Relaxed structures: Pb3Cd2Sn3S8

In Pb3Cd2Sn3S8, every Cd atom was replaced by Mg, Zn or Hg. Each began in the structure of Pb3Cd2Sn3S8, and the atoms and the lattice relaxed within its symmetry.

Pb3Zn2Sn3S8 (Cm), held on the lattice of Pb3Cd2Sn3S8, relaxed in PBEsol (VASP):
{"group": "Cm", "cell": {"a": 26.42, "b": 4.055, "c": 7.026, "beta": 95.12}, "sites": [["Pb", "2a", 0.1107, 0, 0.3658], ["Pb", "2a", 0.1219, 0.5, 0.8925], ["Pb", "2a", 0.2468, 0, 0.7516], ["S", "2a", 0.0441, 0.5, 0.2198], ["S", "2a", 0.0667, 0, 0.7108], ["S", "2a", 0.1829, 0.5, 0.5888], ["S", "2a", 0.196, 0, 0.089], ["S", "2a", 0.314, 0.5, 0.9768], ["S", "2a", 0.3251, 0, 0.4383], ["S", "2a", 0.4417, 0.5, 0.3439], ["S", "2a", 0.4589, 0, 0.7828], ["Sn", "2a", 0.2513, 0.5, 0.2591], ["Sn", "2a", 0.3764, 0, 0.1227], ["Sn", "2a", 0.3798, 0.5, 0.6158], ["Zn", "2a", 0.4854, 0, 0.4537], ["Zn", "2a", 0.4982, 0.5, 0.8886]]}
